Relaxed structures: C10H16N2O2

In C10H16N2O2 at 1 GPa, every O atom was replaced by S or Se. Each began in the structure of C10H16N2O2, and the atoms and the lattice relaxed at 1 GPa within its symmetry.

C10H16N2O2 (P-1), at 1 GPa, relaxed in HSE06+D3 (VASP):
{"group": "P-1", "cell": {"a": 5.389, "b": 6.635, "c": 7.0, "alpha": 79.96, "beta": 68.23, "gamma": 88.94}, "sites": [["C", "2i", 0.0759, 0.7133, 0.4297], ["C", "2i", 0.1256, 0.8403, 0.9057], ["C", "2i", 0.1466, 0.1829, 0.9717], ["C", "2i", 0.2095, 0.3628, 0.434], ["C", "2i", 0.271, 0.0201, 0.8779], ["H", "2i", 0.0771, 0.8561, 0.3249], ["H", "2i", 0.1504, 0.5485, 0.1937], ["H", "2i", 0.1814, 0.745, 0.5289], ["H", "2i", 0.2226, 0.7115, 0.8381], ["H", "2i", 0.3059, 0.2553, 0.3306], ["H", "2i", 0.3233, 0.3733, 0.5331], ["H", "2i", 0.4713, 0.3735, 0.8464], ["H", "2i", 0.4827, 0.034, 0.7835], ["N", "2i", 0.2237, 0.5641, 0.3052], ["O", "2i", 0.2755, 0.3635, 0.9468]]}

C10H16N2O2 (P-1), at 1 GPa, relaxed in rVV10 (our DFT code):
{"group": "P-1", "cell": {"a": 5.392, "b": 6.68, "c": 6.949, "alpha": 79.35, "beta": 68.1, "gamma": 87.78}, "sites": [["C", "2i", 0.0731, 0.7144, 0.4287], ["C", "2i", 0.132, 0.8418, 0.9014], ["C", "2i", 0.1425, 0.1824, 0.9746], ["C", "2i", 0.2151, 0.3608, 0.4369], ["C", "2i", 0.2738, 0.0213, 0.8765], ["H", "2i", 0.076, 0.8579, 0.3211], ["H", "2i", 0.1546, 0.5464, 0.1902], ["H", "2i", 0.1744, 0.7436, 0.5327], ["H", "2i", 0.2331, 0.7141, 0.8309], ["H", "2i", 0.3177, 0.2532, 0.3331], ["H", "2i", 0.3247, 0.3725, 0.5404], ["H", "2i", 0.4671, 0.3735, 0.8483], ["H", "2i", 0.4871, 0.0365, 0.7812], ["N", "2i", 0.2281, 0.5637, 0.3033], ["O", "2i", 0.2676, 0.364, 0.9518]]}

C10H16N2O2 (P-1), at 1 GPa, relaxed in r2SCAN+D3(BJ) (our DFT code):
{"group": "P-1", "cell": {"a": 5.262, "b": 6.675, "c": 6.911, "alpha": 79.52, "beta": 69.86, "gamma": 89.04}, "sites": [["C", "2i", 0.0782, 0.7126, 0.4304], ["C", "2i", 0.1293, 0.8423, 0.9062], ["C", "2i", 0.1454, 0.1843, 0.9713], ["C", "2i", 0.2105, 0.3623, 0.434], ["C", "2i", 0.2738, 0.0236, 0.878], ["H", "2i", 0.0782, 0.8563, 0.3258], ["H", "2i", 0.1383, 0.55, 0.1943], ["H", "2i", 0.1905, 0.7394, 0.5309], ["H", "2i", 0.229, 0.7151, 0.8395], ["H", "2i", 0.3048, 0.2562, 0.3303], ["H", "2i", 0.3295, 0.3723, 0.5346], ["H", "2i", 0.472, 0.3755, 0.846], ["H", "2i", 0.4871, 0.0406, 0.7839], ["N", "2i", 0.2222, 0.5645, 0.304], ["O", "2i", 0.2728, 0.3662, 0.9455]]}

C10H16N2O2 (P-1), at 1 GPa, relaxed in BEEF-vdW (VASP):
{"group": "P-1", "cell": {"a": 5.683, "b": 6.799, "c": 7.169, "alpha": 99.68, "beta": 111.83, "gamma": 91.29}, "sites": [["C", "2i", 0.0262, 0.1549, 0.9031], ["C", "2i", 0.1162, 0.822, 0.9729], ["C", "2i", 0.1418, 0.9796, 0.8763], ["C", "2i", 0.3589, 0.3687, 0.5674], ["C", "2i", 0.4977, 0.7114, 0.5687], ["H", "2i", 0.0502, 0.2783, 0.8324], ["H", "2i", 0.1605, 0.3813, 0.4715], ["H", "2i", 0.2525, 0.9657, 0.781], ["H", "2i", 0.3067, 0.7419, 0.4725], ["H", "2i", 0.3116, 0.637, 0.8524], ["H", "2i", 0.3567, 0.4477, 0.2002], ["H", "2i", 0.3605, 0.2658, 0.6694], ["H", "2i", 0.404, 0.1483, 0.3299], ["N", "2i", 0.4698, 0.5682, 0.6942], ["O", "2i", 0.2207, 0.6449, 0.9508]]}

C10H16N2S2 (P-1), at 1 GPa, relaxed in HSE06+D3 (VASP):
{"group": "P-1", "cell": {"a": 5.536, "b": 6.921, "c": 7.608, "alpha": 107.31, "beta": 90.05, "gamma": 100.52}, "sites": [["C", "2i", 0.0984, 0.0884, 0.8694], ["C", "2i", 0.1102, 0.5733, 0.6841], ["C", "2i", 0.1432, 0.0261, 0.1641], ["C", "2i", 0.1436, 0.5591, 0.3598], ["C", "2i", 0.2383, 0.1122, 0.0279], ["H", "2i", 0.0373, 0.7919, 0.564], ["H", "2i", 0.1252, 0.6805, 0.8229], ["H", "2i", 0.1802, 0.1524, 0.7645], ["H", "2i", 0.1812, 0.6592, 0.2725], ["H", "2i", 0.25, 0.4779, 0.6711], ["H", "2i", 0.283, 0.4632, 0.3451], ["H", "2i", 0.341, 0.7852, 0.5863], ["H", "2i", 0.4254, 0.1986, 0.0463], ["N", "2i", 0.1618, 0.6933, 0.5526], ["S", "2i", 0.3013, 0.0694, 0.3746]]}

C10H16N2S2 (P-1), at 1 GPa, relaxed in rVV10 (our DFT code):
{"group": "P-1", "cell": {"a": 5.54, "b": 6.92, "c": 7.634, "alpha": 72.5, "beta": 89.52, "gamma": 80.29}, "sites": [["C", "2i", 0.098, 0.9095, 0.8693], ["C", "2i", 0.1099, 0.4275, 0.6854], ["C", "2i", 0.1441, 0.9774, 0.1624], ["C", "2i", 0.1459, 0.4447, 0.356], ["C", "2i", 0.2392, 0.8893, 0.0263], ["H", "2i", 0.0387, 0.2064, 0.5626], ["H", "2i", 0.1268, 0.3183, 0.8242], ["H", "2i", 0.1795, 0.8447, 0.7641], ["H", "2i", 0.185, 0.3441, 0.2687], ["H", "2i", 0.2488, 0.5271, 0.6703], ["H", "2i", 0.2849, 0.5438, 0.3407], ["H", "2i", 0.3442, 0.2172, 0.5844], ["H", "2i", 0.4266, 0.8043, 0.0438], ["N", "2i", 0.1639, 0.3078, 0.551], ["S", "2i", 0.3033, 0.9357, 0.3739]]}

C10H16N2S2 (P-1), at 1 GPa, relaxed in r2SCAN+D3(BJ) (our DFT code):
{"group": "P-1", "cell": {"a": 5.546, "b": 6.888, "c": 7.58, "alpha": 72.1, "beta": 89.7, "gamma": 79.64}, "sites": [["C", "2i", 0.0978, 0.911, 0.8687], ["C", "2i", 0.1107, 0.4234, 0.6853], ["C", "2i", 0.143, 0.4441, 0.3566], ["C", "2i", 0.1443, 0.9753, 0.1633], ["C", "2i", 0.239, 0.8886, 0.0265], ["H", "2i", 0.0352, 0.2063, 0.5622], ["H", "2i", 0.1277, 0.3132, 0.8246], ["H", "2i", 0.1786, 0.8473, 0.763], ["H", "2i", 0.18, 0.3455, 0.2679], ["H", "2i", 0.2501, 0.5202, 0.67], ["H", "2i", 0.2822, 0.5407, 0.3429], ["H", "2i", 0.3397, 0.2122, 0.5845], ["H", "2i", 0.4261, 0.8031, 0.0443], ["N", "2i", 0.1607, 0.3049, 0.5511], ["S", "2i", 0.304, 0.9324, 0.3746]]}

C10H16N2S2 (P-1), at 1 GPa, relaxed in BEEF-vdW (VASP):
{"group": "P-1", "cell": {"a": 5.673, "b": 7.055, "c": 7.789, "alpha": 105.81, "beta": 90.68, "gamma": 102.93}, "sites": [["C", "2i", 0.1003, 0.0904, 0.8721], ["C", "2i", 0.1046, 0.5701, 0.6837], ["C", "2i", 0.1389, 0.0322, 0.1653], ["C", "2i", 0.1475, 0.5679, 0.3663], ["C", "2i", 0.2356, 0.1203, 0.0315], ["H", "2i", 0.0435, 0.7899, 0.5649], ["H", "2i", 0.1158, 0.6722, 0.8179], ["H", "2i", 0.1835, 0.1573, 0.771], ["H", "2i", 0.1874, 0.6713, 0.2834], ["H", "2i", 0.2421, 0.4824, 0.6759], ["H", "2i", 0.2845, 0.4796, 0.3563], ["H", "2i", 0.3427, 0.787, 0.592], ["H", "2i", 0.4197, 0.2134, 0.0526], ["N", "2i", 0.1631, 0.6957, 0.556], ["S", "2i", 0.2921, 0.0814, 0.3757]]}

C10H16N2Se2 (P-1), at 1 GPa, relaxed in HSE06+D3 (VASP):
{"group": "P-1", "cell": {"a": 5.716, "b": 7.074, "c": 7.79, "alpha": 70.12, "beta": 89.51, "gamma": 81.04}, "sites": [["C", "2i", 0.0899, 0.9123, 0.8747], ["C", "2i", 0.1107, 0.4235, 0.6804], ["C", "2i", 0.1337, 0.4506, 0.3586], ["C", "2i", 0.1421, 0.9802, 0.155], ["C", "2i", 0.2299, 0.8943, 0.0255], ["H", "2i", 0.0341, 0.212, 0.5662], ["H", "2i", 0.1283, 0.3132, 0.8185], ["H", "2i", 0.165, 0.8487, 0.7739], ["H", "2i", 0.1665, 0.3565, 0.2729], ["H", "2i", 0.2461, 0.521, 0.6625], ["H", "2i", 0.2695, 0.5478, 0.3395], ["H", "2i", 0.3261, 0.2233, 0.5814], ["H", "2i", 0.4101, 0.8132, 0.0421], ["N", "2i", 0.155, 0.3119, 0.5506], ["Se", "2i", 0.3141, 0.9391, 0.3756]]}

C10H16N2Se2 (P-1), at 1 GPa, relaxed in rVV10 (our DFT code):
{"group": "P-1", "cell": {"a": 5.749, "b": 7.103, "c": 7.784, "alpha": 69.9, "beta": 88.5, "gamma": 81.31}, "sites": [["C", "2i", 0.0899, 0.9114, 0.8732], ["C", "2i", 0.1099, 0.4235, 0.6819], ["C", "2i", 0.1351, 0.4534, 0.3535], ["C", "2i", 0.1424, 0.9827, 0.1532], ["C", "2i", 0.2304, 0.8961, 0.0224], ["H", "2i", 0.0354, 0.2107, 0.5649], ["H", "2i", 0.1286, 0.3115, 0.8204], ["H", "2i", 0.1649, 0.8478, 0.771], ["H", "2i", 0.1678, 0.3587, 0.2674], ["H", "2i", 0.2446, 0.5234, 0.6614], ["H", "2i", 0.271, 0.5518, 0.3326], ["H", "2i", 0.3282, 0.2257, 0.5782], ["H", "2i", 0.4107, 0.8167, 0.0366], ["N", "2i", 0.1561, 0.3126, 0.5486], ["Se", "2i", 0.3151, 0.9411, 0.3765]]}

C10H16N2Se2 (P-1), at 1 GPa, relaxed in r2SCAN+D3(BJ) (our DFT code):
{"group": "P-1", "cell": {"a": 5.721, "b": 7.045, "c": 7.77, "alpha": 69.59, "beta": 88.9, "gamma": 81.01}, "sites": [["C", "2i", 0.0901, 0.9122, 0.8737], ["C", "2i", 0.1103, 0.4209, 0.6812], ["C", "2i", 0.1343, 0.4532, 0.3558], ["C", "2i", 0.1428, 0.9814, 0.1538], ["C", "2i", 0.2309, 0.8954, 0.0234], ["H", "2i", 0.0326, 0.2102, 0.565], ["H", "2i", 0.1292, 0.3084, 0.8198], ["H", "2i", 0.1649, 0.8489, 0.772], ["H", "2i", 0.1672, 0.36, 0.269], ["H", "2i", 0.2452, 0.5199, 0.6607], ["H", "2i", 0.2699, 0.5508, 0.3374], ["H", "2i", 0.3256, 0.221, 0.5801], ["H", "2i", 0.4115, 0.8154, 0.0385], ["N", "2i", 0.1543, 0.3101, 0.5494], ["Se", "2i", 0.3158, 0.9406, 0.3742]]}

C10H16N2Se2 (P-1), at 1 GPa, relaxed in BEEF-vdW (VASP):
{"group": "P-1", "cell": {"a": 5.836, "b": 7.227, "c": 8.018, "alpha": 109.44, "beta": 90.57, "gamma": 100.46}, "sites": [["C", "2i", 0.0903, 0.091, 0.8806], ["C", "2i", 0.1086, 0.5763, 0.6797], ["C", "2i", 0.1333, 0.5552, 0.3649], ["C", "2i", 0.1391, 0.0231, 0.1556], ["C", "2i", 0.2271, 0.1122, 0.0319], ["H", "2i", 0.036, 0.7858, 0.5678], ["H", "2i", 0.1242, 0.6834, 0.8139], ["H", "2i", 0.1648, 0.6506, 0.2838], ["H", "2i", 0.1656, 0.1582, 0.7861], ["H", "2i", 0.2434, 0.4862, 0.6655], ["H", "2i", 0.2685, 0.4657, 0.3497], ["H", "2i", 0.3252, 0.7794, 0.5872], ["H", "2i", 0.4042, 0.1985, 0.0532], ["N", "2i", 0.1541, 0.6906, 0.5543], ["Se", "2i", 0.3088, 0.0674, 0.377]]}
